Relaxed structures: KGeTe3

Films of KGeTe3 with (001) faces were cut to different thicknesses. Each has the bulk's composition, and bare surfaces. Indices refer to the conventional cell of the ordered crystal (P-1). The in-plane lattice was held at the bulk's, and all atoms relaxed.

KGeTe3 (P-1), relaxed in r2SCAN+rVV10 (our DFT code):
{"group": "P-1", "cell": {"a": 7.279, "b": 7.629, "c": 7.967, "alpha": 106.03, "beta": 114.51, "gamma": 103.56}, "sites": [["Ge", "2i", 0.1437, 0.4377, 0.8796], ["K", "2i", 0.2278, 0.2141, 0.3188], ["Te", "2i", 0.2251, 0.6217, 0.6708], ["Te", "2i", 0.2784, 0.7151, 0.237], ["Te", "2i", 0.2836, 0.1622, 0.8745]]}

KGeTe3 (P-1), relaxed in LDA (CP2K):
{"group": "P-1", "cell": {"a": 7.15, "b": 7.48, "c": 7.872, "alpha": 115.61, "beta": 105.99, "gamma": 103.58}, "sites": [["Ge", "2i", 0.2677, 0.559, 0.1217], ["K", "2i", 0.0818, 0.0938, 0.3126], ["Te", "2i", 0.0383, 0.4773, 0.7522], ["Te", "2i", 0.4164, 0.2859, 0.1362], ["Te", "2i", 0.4419, 0.0477, 0.6763]]}

The (001) surface of KGeTe3 (P-1), 6.5 Å film, relaxed in HSE06 (our DFT code):
10
Lattice="7.3754 -0.1024 0 -1.8985 7.7114 0 0 0 17.2905" pbc="T T F"
K 3.804 4.062 6.623
Te 2.953 7.622 6.847
Te -0.035 4.499 6.994
Te 1.059 2.086 7.523
Ge 0.674 6.962 8.105
Ge 4.094 7.05 9.185
Te 5.608 4.215 9.767
Te 6.702 1.802 10.296
Te 1.815 6.39 10.443
K 2.863 2.239 10.667

The (001) surface of KGeTe3 (P-1), 6.5 Å film, relaxed in PBEsol (our DFT code):
10
Lattice="7.2006 -0.0021 0 -1.7535 7.3593 0 0 0 17.2905" pbc="T T F"
K 3.728 3.869 6.623
Te 4.805 0.058 6.883
Te -0.015 4.362 6.945
Te 1.105 1.823 7.602
Ge 0.744 6.73 8.054
Ge 4.094 6.75 9.237
Te 5.487 4.297 9.688
Te 6.607 1.758 10.346
Te 1.786 6.063 10.408
K 2.864 2.251 10.668

The (001) surface of KGeTe3 (P-1), 6.5 Å film, relaxed in r2SCAN (our DFT code):
10
Lattice="7.3533 -0.0332 0 -1.8224 7.5712 0 0 0 17.2905" pbc="T T F"
K 3.866 3.947 6.586
Te 3.051 7.539 6.851
Te 0.023 4.477 6.969
Te 1.137 1.987 7.564
Ge 0.746 6.914 8.077
Ge 4.136 6.919 9.214
Te 5.568 4.275 9.727
Te 6.682 1.785 10.322
Te 1.832 6.294 10.44
K 2.839 2.315 10.705

The (001) surface of KGeTe3 (P-1), 6.5 Å film, relaxed in r2SCAN+rVV10 (our DFT code):
10
Lattice="7.2804 -0.0044 0 -1.7756 7.4173 0 0 0 17.2905" pbc="T T F"
K 3.825 3.869 6.576
Te 4.837 0.023 6.865
Te 0.016 4.42 6.95
Te 1.156 1.888 7.595
Ge 0.76 6.796 8.069
Ge 4.127 6.787 9.221
Te 5.506 4.278 9.696
Te 6.647 1.746 10.34
Te 1.825 6.143 10.425
K 2.837 2.297 10.715

The (001) surface of KGeTe3 (P-1), 6.5 Å film, relaxed in LDA (CP2K):
10
Lattice="7.1482 -0.0045 0 -1.7436 7.2743 0 0 0 17.2905" pbc="T T F"
K 3.692 3.813 6.659
Te 4.836 0.037 6.903
Te -0.05 4.345 6.915
Te 1.133 1.749 7.61
Ge 0.767 6.652 8
Ge 4.03 6.67 9.29
Te 5.408 4.298 9.681
Te 6.591 1.702 10.376
Te 1.706 6.01 10.387
K 2.849 2.234 10.631

The (001) surface of KGeTe3 (P-1), 13.0 Å film, relaxed in HSE06 (our DFT code):
20
Lattice="7.3754 -0.1024 0 -1.8985 7.7114 0 0 0 23.8143" pbc="T T F"
Te 2.832 7.636 6.283
K 3.05 3.989 6.43
Te -0.579 5.095 6.829
Te 1.035 1.424 7.708
Ge 0.755 7.164 7.734
Ge 4.071 7.596 8.77
Te 5.153 5.116 9.005
Te 1.696 6.54 10.08
K 3.047 2.515 10.774
Te 6.772 1.405 10.966
Te 5.126 0.336 12.848
K -0.423 7.04 13.041
Te 0.928 3.014 13.735
Te 4.846 4.336 14.81
Ge 5.928 1.856 15.044
Te 3.488 0.419 16.106
Ge 1.869 2.391 16.08
Te 3.203 4.459 16.986
K -0.425 5.565 17.384
Te -0.207 1.918 17.532

The (001) surface of KGeTe3 (P-1), 13.0 Å film, relaxed in PBEsol (our DFT code):
20
Lattice="7.2006 -0.0021 0 -1.7535 7.3593 0 0 0 23.8143" pbc="T T F"
Te 2.899 7.273 6.301
K 3.297 3.635 6.376
Te -0.397 4.517 7
Te 1.082 1.325 7.775
Ge 0.908 6.639 7.845
Ge 5.907 0.029 8.761
Te 5.033 4.877 9.111
Te 1.909 6.113 10.225
K 3.011 2.501 10.81
Te 6.666 1.504 10.984
Te 4.975 0.317 12.83
K -0.325 6.682 13.004
Te 0.778 3.07 13.589
Te 4.855 4.304 14.704
Ge 5.734 1.792 15.054
Te 3.358 0.498 16.039
Ge 1.779 2.544 15.969
Te 3.083 4.666 16.814
K -0.61 5.547 17.439
Te -0.212 1.909 17.513

The (001) surface of KGeTe3 (P-1), 13.0 Å film, relaxed in r2SCAN (our DFT code):
20
Lattice="7.3533 -0.0332 0 -1.8224 7.5712 0 0 0 23.8143" pbc="T T F"
Te 2.929 7.474 6.262
K 3.234 3.777 6.368
Te -0.446 4.846 6.836
Te 1.083 1.336 7.704
Ge 0.885 6.925 7.749
Ge 4.202 7.47 8.753
Te 5.225 4.97 9.009
Te 1.826 6.336 10.113
K 3.029 2.544 10.776
Te 6.777 1.438 10.954
Te 5.103 0.384 12.861
K -0.325 6.882 13.038
Te 0.878 3.09 13.701
Te 4.832 4.423 14.806
Ge 5.855 1.923 15.062
Te 3.444 0.519 16.11
Ge 1.819 2.501 16.065
Te 3.15 4.58 16.978
K -0.53 5.649 17.446
Te -0.225 1.952 17.553

The (001) surface of KGeTe3 (P-1), 13.0 Å film, relaxed in r2SCAN+rVV10 (our DFT code):
20
Lattice="7.2804 -0.0044 0 -1.7756 7.4173 0 0 0 23.8143" pbc="T T F"
Te 4.684 0.025 6.281
K 3.216 3.768 6.362
Te -0.449 4.782 6.824
Te 1.043 1.408 7.733
Ge 0.883 6.836 7.771
Ge 5.953 0.019 8.761
Te 5.17 4.934 9.015
Te 1.818 6.225 10.132
K 3.029 2.541 10.788
Te 6.714 1.504 10.982
Te 5.056 0.328 12.832
K -0.315 6.712 13.026
Te 0.896 3.029 13.682
Te 4.823 4.315 14.799
Ge 5.817 1.813 15.054
Ge 1.831 2.417 16.044
Te 3.446 0.428 16.082
Te 3.163 4.472 16.991
Te -0.196 1.811 17.533
K -0.503 5.485 17.452

The (001) surface of KGeTe3 (P-1), 13.0 Å film, relaxed in LDA (CP2K):
20
Lattice="7.1482 -0.0045 0 -1.7436 7.2743 0 0 0 23.8143" pbc="T T F"
Te 2.938 6.965 6.412
K 3.382 3.424 6.567
Te -0.359 4.283 7.1
Te 1.111 1.187 7.821
Ge 0.917 6.422 7.922
Ge 4.133 7.045 8.885
Te 5.136 4.603 9.312
Te 1.876 5.909 10.311
K 2.945 2.353 10.778
Te 6.632 1.422 10.934
Te 4.923 0.374 12.881
K -0.281 6.722 13.037
Te 0.788 3.166 13.504
Te 4.676 4.467 14.502
Ge 5.679 2.025 14.93
Ge 1.746 2.653 15.892
Te 3.296 0.614 15.993
Te 3.023 4.792 16.714
K -0.718 5.651 17.248
Te -0.274 2.11 17.402

The (001) surface of KGeTe3 (P-1), 19.6 Å film, relaxed in HSE06 (our DFT code):
30
Lattice="7.3754 -0.1024 0 -1.8985 7.7114 0 0 0 30.3382" pbc="T T F"
Te 4.879 0.065 6.331
K 3.006 4.117 6.477
Te -0.515 5.282 6.592
Ge 0.835 7.264 7.672
Te 1.142 1.518 7.813
Ge 4.12 7.44 8.828
Te 5.392 5.021 8.873
Te 1.752 6.373 9.925
K 3.244 2.462 10.708
Te 6.827 1.294 10.955
K -0.366 6.875 13.008
Te 5.141 0.463 13.057
Te 1.037 3.168 13.454
Te 4.551 4.57 14.306
Ge 6.015 2.497 14.459
Ge 1.841 2.497 15.88
Te 3.305 0.424 16.033
Te 6.819 1.825 16.884
Te 2.715 4.53 17.281
K -1.052 5.932 17.33
Te 1.029 3.699 19.384
K 4.612 2.531 19.63
Te 4.206 6.332 20.413
Te 2.464 -0.027 21.465
Ge 1.837 5.265 21.51
Te -0.662 3.577 22.525
Ge 5.123 5.441 22.666
Te -0.903 7.526 23.746
K 4.85 0.876 23.861
Te 2.977 4.928 24.007

The (001) surface of KGeTe3 (P-1), 19.6 Å film, relaxed in PBEsol (our DFT code):
30
Lattice="7.2006 -0.0021 0 -1.7535 7.3593 0 0 0 30.3382" pbc="T T F"
Te 4.843 0.04 6.247
K 3.524 3.764 6.241
Te -0.229 4.518 7.098
Te 1.342 1.354 7.625
Ge 1.13 6.643 7.807
Ge 6.179 0.324 8.638
Te 5.008 5.114 9.095
Te 2.107 6.164 10.183
K 2.999 2.55 10.576
Te 6.621 1.839 10.934
K -0.601 6.592 12.767
Te 4.833 0.668 12.937
Te 0.929 3.221 13.379
Ge 5.832 2.462 14.593
Te 4.379 4.61 14.703
Te 3.357 0.273 15.635
Ge 1.905 2.421 15.745
Te -0.394 1.665 16.959
Te 2.903 4.216 17.401
K -0.617 5.653 17.571
Te 1.116 3.045 19.404
K 4.737 2.333 19.762
Te 3.875 6.078 20.155
Te 0.975 7.128 21.243
Ge 1.557 4.559 21.7
Ge 4.853 5.6 22.531
Te -0.807 3.531 22.713
Te 0.764 0.368 23.241
K 4.212 1.119 24.097
Te 2.893 4.844 24.091

The (001) surface of KGeTe3 (P-1), 19.6 Å film, relaxed in r2SCAN (our DFT code):
30
Lattice="7.3533 -0.0332 0 -1.8224 7.5712 0 0 0 30.3382" pbc="T T F"
Te 4.81 0.053 6.224
K 3.27 3.907 6.278
Te -0.396 4.897 6.792
Te 1.156 1.375 7.584
Ge 0.961 6.966 7.708
Ge 6.152 0.076 8.665
Te 5.222 5.106 8.927
Te 1.88 6.353 10.039
K 3.051 2.553 10.57
Te 6.732 1.639 10.896
K -0.518 6.804 12.837
Te 4.995 0.666 12.99
Te 1.005 3.241 13.435
Ge 6 2.559 14.522
Te 4.549 4.672 14.567
Te 3.33 0.313 15.772
Ge 1.879 2.427 15.816
Te 6.874 1.745 16.904
Te 2.884 4.32 17.348
K -0.778 5.786 17.502
Te 1.147 3.346 19.442
K 4.829 2.433 19.768
Te 4.176 6.204 20.299
Te 0.835 7.451 21.411
Ge 1.727 4.909 21.673
Ge 5.096 5.591 22.63
Te -0.63 3.644 22.754
Te 0.922 0.122 23.546
K 4.609 1.079 24.06
Te 3.069 4.933 24.114
